Relaxed structures: Ti2VC2N

Films of Ti2VC2N with (110) faces were cut to different thicknesses. Each has the bulk's composition, and bare surfaces. The in-plane lattice was held at the bulk's, and all atoms relaxed.

The (110) surface of Ti2VC2N (I4mm), 4.2 Å film, relaxed in PBEsol (VASP):
12
Lattice="6.6822 0 0 -1.3178 3.9844 0 0 0 15.0984" pbc="T T F"
C 3.98 1.316 6.44
N 0.016 0.005 6.512
C 1.352 2.657 6.482
Ti 3.357 3.32 6.545
V 2.028 0.671 6.644
Ti 6.019 1.991 6.576
V 1.37 2.663 8.454
Ti 5.36 3.983 8.523
C 2.011 0.665 8.616
Ti 4.016 1.328 8.554
N -0.643 1.998 8.586
C 3.321 3.309 8.658

The (110) surface of Ti2VC2N (I4mm), 6.3 Å film, relaxed in PBEsol (VASP):
18
Lattice="6.6822 0 0 -1.3178 3.9844 0 0 0 17.1967" pbc="T T F"
C 3.972 1.314 6.437
N 0.019 0.006 6.482
C 1.35 2.657 6.483
Ti 3.358 3.321 6.543
Ti -0.648 1.996 6.612
V 2.016 0.667 6.678
C 1.998 0.661 8.598
Ti 4.001 1.323 8.598
N -0.644 1.997 8.598
V 1.404 2.675 8.598
C 3.35 3.318 8.598
Ti 5.331 3.973 8.598
V 2.016 0.667 10.518
Ti -0.648 1.996 10.585
N 0.019 0.006 10.715
C 1.35 2.657 10.713
Ti 3.358 3.321 10.654
C 3.972 1.314 10.759

The (110) surface of Ti2VC2N (I4mm), 8.4 Å film, relaxed in PBEsol (VASP):
24
Lattice="6.6822 0 0 -1.3178 3.9844 0 0 0 19.2951" pbc="T T F"
C 3.972 1.314 6.43
N 0.024 0.008 6.502
C 1.348 2.656 6.506
Ti 3.355 3.32 6.539
Ti -0.648 1.996 6.615
V 2.007 0.664 6.684
C 2 0.662 8.585
Ti 4.001 1.323 8.618
N -0.646 1.997 8.562
C 3.349 3.318 8.565
Ti 5.335 3.975 8.641
V 1.406 2.675 8.659
V 2.065 0.683 10.636
N 0.013 0.004 10.733
C 4.008 1.326 10.73
Ti 5.994 1.982 10.654
C 1.341 2.654 10.71
Ti 3.342 3.315 10.677
V 1.348 2.656 12.611
Ti 0.011 0.004 12.68
C 2.007 0.664 12.789
Ti 4.014 1.328 12.756
N -0.635 2 12.793
C 3.313 3.306 12.865
